Computed properties of Sr2CdH6 (Fm-3m)

Sr2CdH6 was modelled from Ba2MgH6 (Fm-3m) by replacing Mg by Cd, then replacing Ba by Sr.

Method
r2SCAN: meta-GGA DFT (our DFT code), gave the structure
G0W0@r2SCAN: many-body GW (VASP), at the r2SCAN geometry
PBEsol: plane-wave DFT (our DFT code), relaxed for itself

Computing times, on virtual CPUs of a shared AMD EPYC server
Method | k-points | One run
r2SCAN (our DFT code) | 5×5×5 | 9.1 s on 1 CPU
PBEsol (our DFT code) | 5×5×5 | 9 s on 1 CPU
r2SCAN+D3(BJ) (our DFT code) | 5×5×5 | 7.5 s on 1 CPU
HSE06 (our DFT code) | 3×3×3 | 16 s on 1 CPU
G0W0@r2SCAN (VASP) | 4×4×4 | not given
evGW0@r2SCAN (VASP) | 4×4×4 | not given
RPA@r2SCAN (VASP) | n/a | not given
One run is the wall time to compute the 9-atom cell from scratch, at fixed geometry with those k-points, plus any analysis of its bands, orbitals and charges, which differs between methods. The RPA's time for a cell covers about twenty starts of its program, on the primitive cell and several k-meshes, which count as one run.

A machine-learned potential finds that this structure, once disturbed, distorts and gains at least 11 meV per atom. The G0W0@r2SCAN gap is rough, as its basis and k-mesh aren't fully converged.

Structure
The crystal is cubic, Fm-3m (No. 225), with a = 7.773 Å. Its sites are H 24e (0, 0, 0.254); Cd 4a (0, 0, 0); Sr 8c (1/4, 1/4, 1/4). Cd has 6 H at 1.98 Å.

Properties
Property | r2SCAN | G0W0@r2SCAN | PBEsol
Band gap (eV) | 1.64 | 2.71 | 0.92
Formation energy (eV/atom) | −0.312 | n/a | −0.292
Volume per atom (Å³) | 13.05 | n/a | 12.42
Mean static permittivity | 27.6 | n/a | n/a
Bulk modulus (GPa) | n/a | n/a | 43
Harmonic-mean electron mass (m_e) | 0.464 | n/a | 0.440

In r2SCAN the gap is direct; the valence edge is mainly H s; the conduction edge is mainly Sr s and Sr d. The self-consistent evGW0@r2SCAN in the program VASP gives a band gap of 2.87 eV.

Stability
At 0 K, r2SCAN finds it unstable, with imaginary vibration at the zone centre (down to 310i cm⁻¹), though LDA in the program Quantum ESPRESSO finds no imaginary vibration at the zone centre. The RPA's numerical error is about 5 meV per atom in a crystal with a clear gap and 15 in one without, or at times three times that, so it doesn't resolve smaller differences. In RPA@r2SCAN (VASP), at the r2SCAN geometry, this crystal's formation energy from the elements is −0.258 eV/atom.